Relaxed structures from a DFT study of Y on B's site in BN (P63/mmc)

They can include metastable forms and reference structures, such as a clean host or a free molecule. Learned potentials proposed many of the starting structures, and made any amorphous part.

A periodic cell (B47N48Y), relaxed in r2SCAN+rVV10:
96
Lattice="3.7508 -6.4965 6.5286 -7.5016 0 6.5286 -5.001 -8.662 0" pbc="T T T"
N -3.617 -8.021 1.33
B -3.763 -5.011 1.4
B -1.29 -0.735 1.42
N -2.508 -5.781 1.505
N -3.749 -3.576 1.486
B -2.507 -2.884 1.528
N -2.529 -1.463 1.487
N 0.001 -1.441 1.51
B -1.261 -5.055 1.601
N -1.254 -3.61 1.594
B -0.004 -2.882 1.598
Y -4.982 -7.209 2.689
B -3.749 -12.272 4.876
N -5.003 -11.547 4.917
N -2.503 -11.546 4.857
B -7.509 -10.107 4.943
B -2.495 -10.111 4.917
N -8.75 -9.383 4.897
N -1.251 -9.383 4.885
B -8.759 -7.941 4.919
B -1.244 -7.944 4.926
N -0.002 -7.219 4.871
B 0.002 -5.775 4.883
N -1.253 -5.053 4.922
N 1.248 -5.051 4.854
B -6.252 -3.602 4.936
B -1.252 -3.609 4.917
N -5 -2.889 4.907
N -2.502 -2.887 4.919
B -5.005 -1.441 4.871
B -5.002 -10.114 5.007
N -6.252 -9.381 5.043
N -3.753 -9.38 5.026
N -7.497 -7.218 5.027
N -2.503 -7.219 5.039
B -7.509 -5.77 5.003
B -2.493 -5.771 5.018
N -6.249 -5.054 5.046
B -3.753 -3.603 4.951
N -3.753 -5.054 5.053
B -6.273 -7.951 5.188
B -3.731 -7.953 5.19
B -5.002 -5.752 5.2
N -5.001 -7.219 5.25
N -1.262 -12.128 7.849
N -2.629 -14.5 7.893
B -2.507 -11.498 7.948
B -11.204 -9.413 7.946
B -9.956 -7.251 7.946
B -3.798 -13.736 7.956
N -9.966 -10.15 8.046
N -0.055 -5.776 8.033
N -3.755 -12.269 8.05
N -2.526 -10.059 8.052
B -8.733 -9.398 8.097
B -1.259 -9.368 8.063
N -8.698 -7.953 8.057
N -1.266 -7.931 8.129
B -0.018 -7.218 8.056
B -1.277 -5.053 8.144
N -6.254 -12.273 8.178
B -7.498 -11.556 8.199
B -4.999 -11.552 8.151
N -7.488 -10.115 8.188
N -5.001 -10.105 8.198
B -6.246 -9.389 8.219
B -3.763 -9.363 8.172
N -6.239 -7.943 8.233
N -3.76 -7.925 8.229
B -7.482 -7.221 8.175
B -2.508 -7.213 8.198
N -7.506 -5.775 8.193
N -5.013 -5.771 8.245
N -2.521 -5.775 8.207
B -3.76 -5.056 8.238
B -6.263 -5.048 8.224
N -6.255 -3.611 8.181
N -3.745 -3.622 8.208
B -4.99 -2.909 8.154
B -5.003 -7.21 8.259
B -7.506 -14.434 11.384
N -8.752 -13.714 11.352
N -6.247 -13.715 11.385
B -8.751 -12.276 11.385
B -6.253 -12.272 11.392
N -4.997 -11.551 11.429
N -7.499 -11.549 11.366
B -7.499 -10.109 11.38
B -5 -10.105 11.4
N -6.25 -9.385 11.373
N -3.748 -9.386 11.401
B -6.249 -7.941 11.38
B -3.751 -7.938 11.378
N -5.001 -7.219 11.37
N -2.499 -7.219 11.369
B -4.997 -5.772 11.388

A periodic cell (B47N48Y, charge +2, atomic moments summing to 1.5 μB), relaxed in r2SCAN+rVV10:
96
Lattice="3.7508 -6.4965 6.5286 -7.5016 0 6.5286 -5.001 -8.662 0" pbc="T T T"
B -3.734 -5.02 1.309
N -3.643 -8.01 1.408
N -2.499 -5.773 1.405
N -0.002 -1.46 1.418
B -1.26 -0.754 1.4
N -6.344 -7.989 1.541
B -1.244 -5.052 1.542
N -1.255 -3.613 1.538
B -2.497 -2.889 1.48
B 0 -2.903 1.536
N -2.512 -1.451 1.463
Y -4.905 -7.125 2.982
B -3.752 -12.272 4.87
N -5.005 -11.547 4.925
N -2.504 -11.545 4.853
B -2.497 -10.109 4.92
N -8.748 -9.384 4.893
N -1.255 -9.382 4.874
B -8.756 -7.944 4.916
B -1.246 -7.945 4.924
N -0.007 -7.219 4.862
B 0 -5.776 4.88
N -1.256 -5.054 4.935
N 1.247 -5.052 4.851
B -6.252 -3.603 4.935
B -1.253 -3.609 4.927
N -5 -2.891 4.902
N -2.503 -2.889 4.922
B -5.003 -1.443 4.855
B -7.509 -10.11 4.956
B -5.005 -10.119 5.05
B -7.512 -5.77 5.03
B -3.754 -3.602 4.96
N -6.252 -9.38 5.088
N -3.756 -9.377 5.07
N -7.492 -7.22 5.057
N -2.514 -7.221 5.065
B -2.491 -5.769 5.059
N -6.246 -5.059 5.081
N -3.759 -5.061 5.086
B -6.281 -7.958 5.293
B -3.726 -7.962 5.314
B -5.006 -5.742 5.333
N -5.003 -7.22 5.404
N -1.261 -12.154 7.892
B -2.538 -11.511 7.895
N -0.001 -10.086 7.944
B -11.237 -9.439 7.895
B -9.953 -7.216 7.879
B -3.795 -13.703 7.955
N -3.768 -12.261 7.981
N -9.99 -10.132 8.025
N -2.517 -10.08 8.027
B -1.258 -9.371 8.025
N -8.729 -7.948 8.034
B -0.012 -7.218 8.048
N -0.025 -5.774 8.044
B -5.02 -11.542 8.117
B -8.743 -9.397 8.081
N -1.256 -7.936 8.107
B -1.27 -5.048 8.148
B -5 -2.908 8.147
N -6.26 -12.272 8.168
B -7.508 -11.553 8.193
N -7.504 -10.11 8.177
N -5.008 -10.104 8.191
B -6.257 -9.386 8.223
B -3.766 -9.373 8.175
N -6.253 -7.942 8.248
N -3.756 -7.936 8.243
B -7.492 -7.218 8.176
B -2.506 -7.215 8.203
N -7.507 -5.777 8.178
N -2.51 -5.777 8.213
B -6.257 -5.055 8.227
N -6.256 -3.616 8.161
N -3.754 -3.617 8.211
B -5.005 -7.217 8.282
N -5.009 -5.776 8.267
B -3.756 -5.056 8.252
B -7.503 -14.436 11.34
N -8.751 -13.714 11.325
B -8.752 -12.274 11.342
N -7.5 -11.549 11.345
N -6.25 -9.385 11.348
B -4.999 -5.774 11.348
N -6.244 -13.716 11.372
B -6.25 -12.271 11.365
N -4.995 -11.552 11.414
B -7.499 -10.106 11.354
B -5 -10.105 11.376
N -3.747 -9.389 11.38
B -6.252 -7.941 11.357
B -3.751 -7.941 11.35
N -5.001 -7.219 11.354
N -2.498 -7.22 11.351

A periodic cell (B47N48Y, charge -2), relaxed in r2SCAN+rVV10:
96
Lattice="3.7508 -6.4965 6.5286 -7.5016 0 6.5286 -5.001 -8.662 0" pbc="T T T"
N -6.375 -8 1.75
B -1.265 -5.054 1.684
N -1.254 -3.605 1.696
B -0.003 -2.869 1.717
N -2.501 -5.781 1.784
N -5.012 -5.693 1.83
B -3.79 -5.044 1.821
N -3.758 -3.59 1.787
B -2.518 -2.893 1.76
N -2.536 -1.468 1.786
N 0.003 -1.435 1.829
B -1.295 -0.723 1.821
B -3.696 -9.385 1.937
B -2.459 -7.249 1.937
N -3.607 -8.006 2.135
B -3.742 -12.25 4.799
N -2.521 -11.528 4.791
B -8.762 -7.936 4.841
N 1.256 -5.05 4.76
N -5.008 -11.546 4.881
B -7.504 -10.104 4.918
B -5.003 -10.101 4.915
B -2.51 -10.112 4.856
N -8.759 -9.383 4.88
N -6.259 -9.381 4.931
N -3.761 -9.377 4.93
N -1.252 -9.375 4.882
B -6.255 -7.937 4.914
B -3.759 -7.937 4.912
B -1.253 -7.944 4.919
N -7.512 -7.218 4.895
N 0.003 -7.213 4.874
B -7.505 -5.774 4.883
B -5.003 -5.779 4.917
B -2.499 -5.776 4.943
B 0.008 -5.77 4.859
N -6.256 -5.054 4.93
N -3.751 -5.051 4.947
N -1.247 -5.051 4.923
B -6.253 -3.615 4.906
B -3.751 -3.612 4.939
B -1.248 -3.608 4.915
N -5.004 -2.889 4.922
N -2.503 -2.886 4.938
B -5.002 -1.449 4.854
N -5.01 -7.215 4.952
N -2.502 -7.213 4.957
Y -1.06 -13.877 6.96
N -6.253 -12.268 8.101
B -4.99 -11.553 8.141
B -7.495 -11.547 8.116
N -7.485 -10.105 8.116
N -4.999 -10.102 8.134
B -6.24 -9.381 8.114
N -6.235 -7.934 8.106
N -3.759 -7.925 8.114
B -4.999 -7.204 8.084
B -2.51 -7.21 8.115
N -5.012 -5.763 8.069
N -2.52 -5.769 8.065
B -6.261 -5.037 8.114
B -3.76 -5.044 8.071
B -1.274 -5.048 8.112
N -3.743 -3.611 8.083
B -3.785 -13.736 8.244
N -3.758 -12.271 8.194
B -8.729 -9.387 8.221
B -3.754 -9.369 8.163
N -1.271 -7.934 8.184
B -7.48 -7.213 8.163
B -0.021 -7.219 8.236
N -7.501 -5.768 8.153
N -0.055 -5.778 8.209
N -6.252 -3.6 8.165
B -4.987 -2.893 8.182
B -2.479 -11.537 8.279
N -9.965 -10.133 8.268
N -2.523 -10.076 8.259
B -1.263 -9.379 8.253
N -8.696 -7.943 8.264
N -8.751 -13.723 11.026
B -7.507 -14.449 11.067
B -4.998 -5.78 11.11
N -7.48 -11.518 11.229
N -6.262 -13.71 11.264
B -6.262 -12.244 11.266
B -7.5 -10.108 11.313
B -3.754 -7.956 11.301
N -4.995 -7.223 11.261
N -2.504 -7.228 11.262
N -4.997 -11.546 11.357
B -5.005 -10.105 11.373
N -6.244 -9.373 11.358
N -3.75 -9.39 11.402
B -6.253 -7.94 11.353
B -8.74 -12.29 11.541

A periodic cell (B47N48Y, charge -2, atomic moments summing to 1.1 μB), relaxed in r2SCAN+rVV10:
96
Lattice="3.7508 -6.4965 6.5286 -7.5016 0 6.5286 -5.001 -8.662 0" pbc="T T T"
Y -4.608 -7.448 0.3
B -1.269 -5.057 1.743
B -3.782 -5.028 1.729
N -1.258 -3.607 1.739
B -0.006 -2.872 1.732
B -1.286 -0.707 1.73
N -2.509 -5.785 1.826
N -3.757 -3.579 1.839
B -2.514 -2.879 1.817
N -2.529 -1.454 1.821
N 0.004 -1.435 1.817
B -3.706 -9.386 2.005
B -2.479 -7.258 2.011
N -3.633 -8.012 2.25
B -3.761 -12.265 4.818
N -2.518 -11.541 4.785
N 1.234 -5.043 4.766
N -5.014 -11.542 4.906
B -7.511 -10.098 4.931
B -5.006 -10.1 4.947
B -2.508 -10.112 4.9
N -8.762 -9.378 4.892
N -1.253 -9.384 4.907
B -8.761 -7.928 4.859
B -6.253 -7.934 4.941
B -3.754 -7.938 4.943
B -1.249 -7.941 4.941
N -7.507 -7.215 4.922
N -0.002 -7.216 4.889
B -7.5 -5.773 4.903
B 0.003 -5.767 4.868
N -6.251 -5.053 4.941
N -1.255 -5.048 4.931
B -6.254 -3.612 4.919
B -1.257 -3.605 4.93
N -5.007 -2.885 4.946
B -5.016 -1.44 4.878
N -6.26 -9.379 4.953
N -3.757 -9.384 4.983
N -5.006 -7.216 4.984
N -2.5 -7.215 4.99
B -5.002 -5.779 4.951
B -2.502 -5.775 4.963
N -3.753 -5.051 4.963
B -3.757 -3.608 4.953
N -2.509 -2.881 4.953
N -2.601 -14.502 8.002
N -1.242 -12.142 7.971
N -2.519 -5.771 8.032
B -3.76 -13.739 8.079
N -6.257 -12.27 8.088
N -3.755 -12.268 8.056
B -7.501 -11.552 8.105
B -4.992 -11.555 8.1
B -2.484 -11.527 8.087
N -7.494 -10.11 8.145
N -5.005 -10.103 8.138
B -6.249 -9.384 8.141
N -6.245 -7.939 8.139
N -3.763 -7.925 8.143
B -5.007 -7.208 8.118
B -2.512 -7.209 8.129
N -5.016 -5.768 8.081
B -3.762 -5.052 8.061
B -1.269 -5.053 8.098
N -3.751 -3.614 8.073
N -2.523 -10.072 8.236
B -3.76 -9.368 8.175
N -1.27 -7.928 8.225
B -7.491 -7.219 8.214
N -7.508 -5.773 8.208
N -0.041 -5.772 8.184
B -6.264 -5.046 8.155
N -6.256 -3.606 8.185
B -4.995 -2.897 8.184
N -9.974 -10.139 8.319
B -8.739 -9.392 8.275
B -1.263 -9.37 8.276
N -8.71 -7.949 8.334
B -0.016 -7.212 8.25
N -8.762 -13.708 10.941
B -7.499 -14.44 10.962
B -8.756 -12.282 11.245
N -7.489 -11.535 11.229
N -5.006 -7.236 11.237
B -4.993 -5.765 11.249
N -6.254 -13.704 11.27
B -6.246 -12.259 11.284
B -3.759 -7.951 11.302
N -2.511 -7.222 11.289
N -4.995 -11.546 11.388
B -7.502 -10.11 11.357
B -5.004 -10.105 11.395
N -6.251 -9.384 11.388
N -3.751 -9.39 11.406
B -6.247 -7.939 11.355

A periodic cell (B47N48Y, charge -4), relaxed in r2SCAN+rVV10:
96
Lattice="3.7508 -6.4965 6.5286 -7.5016 0 6.5286 -5.001 -8.662 0" pbc="T T T"
Y -4.439 -7.542 0.337
N -6.313 -8.009 1.517
N -4.974 -5.681 1.49
B -1.284 -5.051 1.821
B -3.783 -5.028 1.777
N -3.766 -3.571 1.837
N -1.267 -3.601 1.795
B -2.522 -2.875 1.841
B -0.016 -2.863 1.815
N -2.539 -1.451 1.833
B -1.284 -0.708 1.783
B -3.738 -9.331 1.938
B -2.543 -7.259 1.941
N -2.515 -5.759 1.917
N -0.019 -1.445 1.916
N -3.609 -8.029 2.619
B -3.745 -7.946 4.193
N -5.027 -7.204 4.663
N -2.496 -7.202 4.741
B -2.528 -10.105 4.82
N -3.764 -9.393 4.752
N -1.262 -9.379 4.833
B -6.244 -7.921 4.803
B -1.269 -7.926 4.828
B -5.006 -5.795 4.81
B -2.499 -5.789 4.848
B -3.754 -12.268 4.908
N -2.512 -11.55 4.876
B -7.504 -10.094 4.922
B -4.992 -10.093 4.851
N -8.763 -9.376 4.908
N -6.262 -9.375 4.87
B -8.766 -7.926 4.883
N -7.516 -7.208 4.918
N -0.001 -7.216 4.904
B -7.507 -5.77 4.912
B 0.007 -5.767 4.92
N -6.258 -5.052 4.934
N -3.757 -5.048 4.873
N 1.244 -5.048 4.894
B -6.255 -3.616 4.945
B -3.757 -3.614 4.944
B -5.017 -1.436 4.913
N -5.011 -11.545 4.953
N -1.251 -5.046 4.957
B -1.251 -3.607 4.967
N -5.011 -2.883 4.969
N -2.509 -2.88 4.968
N -2.519 -5.766 8.031
B -3.727 -13.754 8.096
N -6.248 -12.273 8.099
N -3.74 -12.279 8.074
B -7.496 -11.551 8.119
B -4.977 -11.563 8.104
B -2.457 -11.548 8.097
N -4.999 -10.108 8.132
B -6.246 -9.386 8.136
N -6.253 -7.94 8.148
N -3.767 -7.927 8.129
B -5.014 -7.208 8.123
B -2.52 -7.206 8.109
N -5.017 -5.766 8.107
B -1.26 -5.056 8.098
B -3.765 -5.046 8.074
N -3.75 -3.608 8.101
N -7.49 -10.111 8.151
N -2.518 -10.081 8.216
B -3.754 -9.372 8.155
N -1.278 -7.923 8.202
B -7.514 -7.221 8.227
N -0.03 -5.774 8.188
B -6.273 -5.041 8.202
N -6.259 -3.603 8.241
B -5.001 -2.876 8.206
N -9.982 -10.121 8.281
B -8.746 -9.386 8.26
B -1.267 -9.367 8.259
N -8.731 -7.947 8.291
B -0.021 -7.213 8.251
N -7.514 -5.769 8.265
B -7.509 -14.436 11.005
N -8.758 -13.713 11.036
N -6.263 -13.705 11.274
B -6.257 -12.258 11.327
N -7.493 -11.532 11.285
N -5.004 -7.237 11.319
N -2.511 -7.217 11.289
B -8.751 -12.292 11.371
N -5.006 -11.543 11.427
B -7.515 -10.102 11.355
B -5.01 -10.102 11.434
N -6.255 -9.383 11.413
B -6.252 -7.937 11.397
B -3.762 -7.948 11.351
B -4.978 -5.766 11.398
N -3.753 -9.388 11.451

A periodic cell (B47N48Y, charge -3, atomic moments summing to 0.6 μB), relaxed in r2SCAN+rVV10:
96
Lattice="3.7508 -6.4965 6.5286 -7.5016 0 6.5286 -5.001 -8.662 0" pbc="T T T"
Y -4.489 -7.543 0.421
N -6.322 -8 1.582
B -3.774 -5.024 1.737
B -1.286 -5.057 1.792
N -3.763 -3.57 1.811
N -1.264 -3.602 1.769
B -2.519 -2.875 1.825
B -0.015 -2.862 1.779
N -2.538 -1.45 1.835
B -1.288 -0.706 1.805
B -2.537 -7.282 1.948
N -2.519 -5.774 1.881
N -0.006 -1.434 1.894
B -3.714 -9.354 2.034
N -3.612 -8.031 2.66
B -3.744 -7.944 4.245
N -5.023 -7.205 4.696
N -2.51 -11.554 4.828
B -2.526 -10.101 4.831
N -3.761 -9.397 4.784
B -6.24 -7.923 4.823
N -2.492 -7.204 4.776
B -5.005 -5.794 4.823
B -3.762 -12.273 4.88
N -5.009 -11.548 4.947
B -7.501 -10.096 4.925
B -4.992 -10.095 4.87
N -8.76 -9.377 4.909
N -6.258 -9.377 4.881
N -1.259 -9.382 4.852
B -8.756 -7.93 4.881
B -1.268 -7.924 4.856
N -7.512 -7.21 4.92
N -0.001 -7.217 4.927
B -7.504 -5.772 4.908
B -2.501 -5.789 4.865
B 0.002 -5.768 4.921
N -6.258 -5.05 4.922
N -3.756 -5.049 4.874
N 1.239 -5.047 4.873
B -6.255 -3.614 4.925
B -3.755 -3.615 4.934
N -5.009 -2.883 4.947
B -5.01 -1.438 4.899
N -1.252 -5.047 4.96
B -1.252 -3.609 4.964
N -2.507 -2.882 4.963
N -1.225 -12.16 7.97
N -2.52 -5.765 8.047
B -3.737 -13.745 8.122
N -6.25 -12.271 8.097
N -3.743 -12.273 8.067
B -7.497 -11.552 8.108
B -4.98 -11.558 8.095
B -2.466 -11.539 8.071
N -5 -10.106 8.117
B -6.246 -9.385 8.131
B -3.756 -9.371 8.137
N -6.251 -7.94 8.141
N -3.767 -7.927 8.117
B -5.013 -7.208 8.108
B -2.521 -7.206 8.101
N -5.021 -5.765 8.093
B -1.261 -5.054 8.105
B -3.769 -5.048 8.065
N -3.752 -3.609 8.089
N -7.487 -10.114 8.156
N -2.516 -10.075 8.192
B -1.264 -9.364 8.24
N -1.278 -7.921 8.195
B -7.51 -7.225 8.23
N -7.516 -5.771 8.243
N -0.033 -5.772 8.199
B -6.276 -5.043 8.179
N -6.262 -3.6 8.213
B -5.002 -2.88 8.191
N -9.976 -10.125 8.313
B -8.736 -9.39 8.287
N -8.721 -7.956 8.33
B -0.021 -7.211 8.253
B -7.497 -14.429 11.046
N -8.753 -13.709 11.065
B -8.764 -12.265 11.237
N -6.256 -13.704 11.282
B -6.253 -12.259 11.322
N -7.502 -11.543 11.287
B -3.765 -7.948 11.34
N -5.007 -7.236 11.325
N -2.511 -7.214 11.304
N -5.006 -11.544 11.419
B -7.516 -10.099 11.375
B -5.011 -10.103 11.429
N -6.258 -9.386 11.423
N -3.755 -9.387 11.431
B -6.254 -7.937 11.406
B -4.986 -5.762 11.414

A periodic cell (B47N48Y, charge -1, atomic moments summing to 0.6 μB), relaxed in r2SCAN+rVV10:
96
Lattice="3.7508 -6.4965 6.5286 -7.5016 0 6.5286 -5.001 -8.662 0" pbc="T T T"
B -1.262 -5.054 1.681
N -1.251 -3.606 1.684
B -0.002 -2.872 1.684
N -6.375 -7.998 1.798
N -2.502 -5.784 1.777
N -5.011 -5.665 1.819
B -3.775 -5.028 1.823
N -3.754 -3.583 1.789
B -2.511 -2.888 1.754
N -2.533 -1.465 1.782
N 0.005 -1.431 1.781
B -1.294 -0.726 1.822
B -3.693 -9.401 1.91
B -2.452 -7.252 1.911
N -3.612 -8.014 2.064
B -3.752 -12.256 4.799
N -2.52 -11.535 4.793
B -8.754 -7.938 4.842
N 1.253 -5.052 4.757
B -4.998 -1.45 4.843
N -5.006 -11.547 4.885
B -7.503 -10.104 4.92
B -5.005 -10.102 4.921
B -2.508 -10.105 4.875
N -8.758 -9.382 4.88
N -6.257 -9.382 4.934
N -3.758 -9.382 4.936
N -1.25 -9.38 4.899
B -6.252 -7.937 4.917
B -3.757 -7.939 4.924
B -1.253 -7.942 4.924
N -7.508 -7.216 4.898
N 0.003 -7.216 4.882
B -7.502 -5.773 4.882
B -5.001 -5.779 4.921
B -2.499 -5.776 4.943
B 0.001 -5.773 4.86
N -6.253 -5.053 4.92
N -3.749 -5.053 4.943
N -1.247 -5.05 4.922
B -6.252 -3.613 4.893
B -3.751 -3.612 4.933
B -1.251 -3.606 4.915
N -5.003 -2.887 4.91
N -2.503 -2.886 4.937
N -5.005 -7.216 4.953
N -2.5 -7.216 4.955
Y -1.114 -13.836 7.014
N -6.252 -12.27 8.106
B -7.496 -11.553 8.105
B -4.993 -11.552 8.144
N -7.483 -10.112 8.126
N -5.001 -10.104 8.129
B -6.242 -9.382 8.115
N -6.236 -7.937 8.106
N -3.76 -7.927 8.107
B -5 -7.207 8.079
B -2.511 -7.211 8.114
N -7.503 -5.77 8.149
N -5.012 -5.766 8.069
N -2.518 -5.771 8.079
B -3.761 -5.05 8.068
B -6.262 -5.043 8.107
B -1.273 -5.05 8.127
N -6.254 -3.604 8.146
N -3.745 -3.616 8.078
N -3.757 -12.27 8.207
B -8.725 -9.394 8.238
B -3.758 -9.368 8.161
N -1.271 -7.931 8.184
B -7.479 -7.216 8.168
B -0.021 -7.219 8.242
N -0.052 -5.777 8.226
B -4.988 -2.901 8.166
B -3.79 -13.734 8.275
B -2.493 -11.52 8.289
N -9.96 -10.142 8.281
N -2.523 -10.068 8.26
B -1.261 -9.372 8.257
N -8.694 -7.949 8.283
B -7.498 -14.447 11.097
N -8.754 -13.727 11.053
B -5.01 -5.783 11.127
N -6.26 -13.714 11.269
B -6.252 -12.254 11.282
N -7.481 -11.529 11.268
B -3.753 -7.951 11.281
N -5 -7.223 11.252
N -2.501 -7.223 11.252
B -8.749 -12.27 11.385
N -4.998 -11.547 11.366
B -7.499 -10.104 11.356
B -5.001 -10.105 11.378
N -6.245 -9.378 11.38
N -3.749 -9.383 11.386
B -6.256 -7.943 11.357

A periodic cell (B47N48Y, charge +1, atomic moments summing to 0.8 μB), relaxed in r2SCAN+rVV10:
96
Lattice="3.7508 -6.4965 6.5286 -7.5016 0 6.5286 -5.001 -8.662 0" pbc="T T T"
B -3.748 -5.04 1.385
B -1.259 -0.74 1.354
N -3.641 -8.01 1.454
N -2.507 -5.787 1.495
N -3.753 -3.596 1.463
B -2.502 -2.889 1.501
N 0.006 -1.44 1.472
B -1.256 -5.056 1.583
N -1.254 -3.611 1.563
B -0.001 -2.887 1.568
Y -4.992 -7.244 2.855
N 1.248 -5.05 4.848
B -3.75 -12.271 4.871
N -5.003 -11.545 4.919
N -2.502 -11.545 4.861
B -7.509 -10.107 4.947
B -2.495 -10.108 4.926
N -8.749 -9.382 4.895
N -1.252 -9.381 4.891
B -8.758 -7.942 4.926
B -1.244 -7.943 4.934
N -0.004 -7.217 4.867
B 0.001 -5.774 4.877
N -1.254 -5.052 4.927
B -6.252 -3.602 4.936
B -1.252 -3.608 4.919
N -5 -2.889 4.904
N -2.502 -2.886 4.916
B -5.003 -1.441 4.867
B -5.002 -10.115 5.032
N -7.495 -7.218 5.05
B -7.511 -5.768 5.023
B -2.492 -5.769 5.044
B -3.753 -3.602 4.955
N -6.25 -9.377 5.061
N -3.753 -9.378 5.06
N -2.505 -7.219 5.073
N -6.247 -5.056 5.062
N -3.755 -5.056 5.073
B -6.277 -7.952 5.256
B -3.726 -7.954 5.266
N -5 -7.218 5.338
B -5.003 -5.747 5.261
N -2.634 -14.476 7.881
B -3.816 -13.703 7.903
N -1.288 -12.147 7.92
B -2.542 -11.5 7.933
N -3.78 -12.255 7.98
N -9.967 -10.148 8.037
B -11.199 -9.412 7.971
N 1.236 -7.948 7.973
B -9.958 -7.254 7.986
B -0.013 -7.218 8.033
N -0.044 -5.774 8.023
B -5.023 -11.54 8.124
N -2.525 -10.069 8.057
B -8.734 -9.399 8.098
B -1.257 -9.375 8.054
N -8.704 -7.954 8.058
N -1.256 -7.938 8.115
B -1.278 -5.05 8.145
B -4.991 -2.91 8.143
N -6.261 -12.273 8.17
B -7.506 -11.554 8.197
N -7.491 -10.115 8.189
N -5.007 -10.101 8.198
B -6.253 -9.384 8.226
B -3.768 -9.365 8.183
N -6.242 -7.94 8.242
N -3.756 -7.929 8.242
B -7.485 -7.22 8.176
B -2.503 -7.217 8.202
N -7.507 -5.775 8.189
N -2.514 -5.78 8.214
B -3.758 -5.059 8.245
B -6.262 -5.05 8.224
N -6.256 -3.611 8.169
N -3.748 -3.625 8.208
B -5.002 -7.211 8.271
N -5.012 -5.772 8.258
N -8.75 -13.713 11.34
B -7.503 -14.435 11.369
N -6.246 -13.715 11.385
B -8.75 -12.274 11.365
B -6.252 -12.272 11.388
N -4.996 -11.55 11.427
N -7.499 -11.549 11.365
B -7.499 -10.107 11.373
B -5 -10.104 11.39
N -6.25 -9.384 11.362
N -3.747 -9.387 11.392
B -6.25 -7.94 11.366
B -3.749 -7.939 11.365
N -5 -7.218 11.36
N -2.498 -7.219 11.364
B -4.997 -5.772 11.362

A periodic cell (B47N48Y, charge +2, atomic moments summing to 1.5 μB), relaxed in r2SCAN+rVV10:
96
Lattice="3.7508 -6.4965 6.5286 -7.5016 0 6.5286 -5.001 -8.662 0" pbc="T T T"
B -1.27 -0.757 1.243
N -3.621 -8.001 1.327
N 0.01 -1.441 1.365
N -2.482 -5.768 1.499
B -2.492 -2.895 1.504
B 0.013 -2.891 1.527
B -3.728 -5.042 1.559
B -1.23 -5.044 1.58
N -3.743 -3.606 1.56
N -1.24 -3.602 1.558
N -4.994 -5.7 1.797
Y -5.006 -7.642 2.98
N 1.233 -5.037 4.849
B -3.764 -12.258 4.882
N -5.016 -11.53 4.94
N -2.517 -11.53 4.871
B -7.524 -10.093 4.95
B -2.506 -10.095 4.94
N -8.761 -9.368 4.894
N -1.267 -9.368 4.907
B -8.772 -7.928 4.932
N -0.02 -7.205 4.87
B -0.015 -5.761 4.883
N -1.268 -5.038 4.94
B -6.266 -3.59 4.938
B -1.267 -3.595 4.935
N -5.013 -2.875 4.901
N -2.513 -2.869 4.926
B -5.016 -1.431 4.854
B -1.258 -7.929 4.955
B -7.524 -5.75 5.042
B -3.766 -3.587 4.968
B -5.015 -10.106 5.064
N -6.26 -9.353 5.064
N -3.77 -9.353 5.065
N -7.511 -7.204 5.083
N -2.518 -7.203 5.109
B -2.508 -5.749 5.072
N -6.264 -5.039 5.083
N -3.765 -5.036 5.104
B -6.3 -7.93 5.325
B -3.733 -7.931 5.337
B -5.016 -5.725 5.263
N -5.016 -7.2 5.381
N -2.603 -14.491 7.835
B -11.209 -9.428 7.8
B -3.792 -13.7 7.895
N 1.237 -7.956 7.916
B -9.939 -7.202 7.916
N -3.753 -12.266 8.039
N -9.97 -10.125 7.978
N -8.713 -7.939 8.049
B -0.008 -7.219 8.01
N -0.022 -5.775 8.001
B -5.004 -11.542 8.142
B -2.512 -11.534 8.117
B -8.725 -9.385 8.066
B -1.245 -9.378 8.138
N -1.247 -7.941 8.134
B -1.26 -5.046 8.138
B -4.983 -2.899 8.125
N -6.247 -12.268 8.162
B -7.493 -11.547 8.186
N -7.488 -10.103 8.171
N -4.994 -10.103 8.217
N -2.5 -10.097 8.162
B -6.242 -9.38 8.232
B -3.751 -9.376 8.226
N -6.237 -7.936 8.249
B -7.477 -7.208 8.187
B -2.494 -7.213 8.214
N -7.49 -5.767 8.188
N -2.499 -5.774 8.216
B -6.242 -5.044 8.226
B -3.744 -5.049 8.249
N -6.243 -3.601 8.155
N -3.74 -3.609 8.206
N -3.743 -7.935 8.25
B -4.991 -7.209 8.282
N -4.995 -5.767 8.268
B -7.518 -14.422 11.348
N -8.766 -13.701 11.334
B -3.765 -7.929 11.345
N -5.016 -7.207 11.348
B -5.013 -5.761 11.35
N -6.26 -13.702 11.386
B -8.765 -12.261 11.362
B -6.265 -12.258 11.389
N -7.515 -11.537 11.368
N -5.011 -11.538 11.433
B -7.513 -10.095 11.38
B -5.015 -10.093 11.387
N -6.266 -9.373 11.361
N -3.763 -9.374 11.384
B -6.267 -7.929 11.359
N -2.512 -7.207 11.351
